Relaxed structures: Bi2TaNb3Ge4Sb2

In Bi2TaNb3Ge4Sb2, every Bi atom was replaced by Zn, As, In or Sn. Each began in the structure of Bi2TaNb3Ge4Sb2, and the atoms and the lattice relaxed within its symmetry.

Sn2TaNb3Ge4Sb2 (I4mm), held on the lattice of Bi2TaNb3Ge4Sb2, relaxed in PBEsol (VASP):
{"group": "I4mm", "cell": {"a": 5.29, "c": 16.54}, "sites": [["Ge", "8c", 0.25, 0.25, 0.0009], ["Nb", "2a", 0, 0, 0.879], ["Nb", "4b", 0, 0.5, 0.1214], ["Sb", "4b", 0, 0.5, 0.304], ["Sn", "2a", 0, 0, 0.1935], ["Sn", "2a", 0, 0, 0.6939], ["Ta", "2a", 0, 0, 0.379]]}
